Relaxed structures: CoCuAl3

In CoCuAl3, one Cu atom in 6 was replaced by Ni, Pt or Au. All runs used one cell of 30 atoms, in which the atoms and the lattice relaxed.

CoCuAl3 (P3m1), relaxed in PBEsol (VASP):
{"group": "P3m1", "cell": {"a": 4.034, "c": 4.907}, "sites": [["Al", "1a", 0, 0, 0.0416], ["Al", "1b", "1/3", "2/3", 0.6342], ["Al", "1c", "2/3", "1/3", 0.3429], ["Co", "1b", "1/3", "2/3", 0.1346], ["Cu", "1c", "2/3", "1/3", 0.8468]]}

Ni substituting for Cu in CoCuAl3 (P3m1), 1 in 6, relaxed in PBEsol (VASP):
{"group": "P31m", "cell": {"a": 6.972, "c": 9.805}, "sites": [["Al", "1a", 0, 0, 0.3255], ["Al", "1a", 0, 0, 0.8312], ["Al", "2b", "1/3", "2/3", 0.3268], ["Al", "2b", "1/3", "2/3", 0.8286], ["Al", "3c", 0, 0.3254, 0.1812], ["Al", "3c", 0, 0.3333, 0.6826], ["Al", "3c", 0, 0.667, 0.4788], ["Al", "3c", 0, 0.6717, 0.9857], ["Co", "3c", 0, 0.3336, 0.4323], ["Co", "3c", 0, 0.3372, 0.9314], ["Cu", "1a", 0, 0, 0.5762], ["Cu", "2b", "1/3", "2/3", 0.0763], ["Cu", "2b", "1/3", "2/3", 0.5758], ["Ni", "1a", 0, 0, 0.0764]]}

Pt substituting for Cu in CoCuAl3 (P3m1), 1 in 6, relaxed in PBEsol (VASP):
{"group": "P31m", "cell": {"a": 7.005, "c": 9.868}, "sites": [["Al", "1a", 0, 0, 0.3314], ["Al", "1a", 0, 0, 0.8254], ["Al", "2b", "1/3", "2/3", 0.3285], ["Al", "2b", "1/3", "2/3", 0.8281], ["Al", "3c", 0, 0.3345, 0.1839], ["Al", "3c", 0, 0.3347, 0.6823], ["Al", "3c", 0, 0.6655, 0.9804], ["Al", "3c", 0, 0.6671, 0.4795], ["Co", "3c", 0, 0.3346, 0.4339], ["Co", "3c", 0, 0.3372, 0.9291], ["Cu", "1a", 0, 0, 0.5767], ["Cu", "2b", "1/3", "2/3", 0.0762], ["Cu", "2b", "1/3", "2/3", 0.5761], ["Pt", "1a", 0, 0, 0.0811]]}

Au substituting for Cu in CoCuAl3 (P3m1), 1 in 6, relaxed in PBEsol (VASP):
{"group": "P31m", "cell": {"a": 7.018, "c": 9.882}, "sites": [["Al", "1a", 0, 0, 0.1758], ["Al", "1a", 0, 0, 0.6643], ["Al", "2b", "1/3", "2/3", 0.1724], ["Al", "2b", "1/3", "2/3", 0.6698], ["Al", "3c", 0, 0.3331, 0.5199], ["Al", "3c", 0, 0.3377, 0.0265], ["Al", "3c", 0, 0.6571, 0.8148], ["Al", "3c", 0, 0.6653, 0.3175], ["Au", "1a", 0, 0, 0.9156], ["Co", "3c", 0, 0.6655, 0.07], ["Co", "3c", 0, 0.6655, 0.5658], ["Cu", "1a", 0, 0, 0.4221], ["Cu", "2b", "1/3", "2/3", 0.4232], ["Cu", "2b", "1/3", "2/3", 0.9241]]}
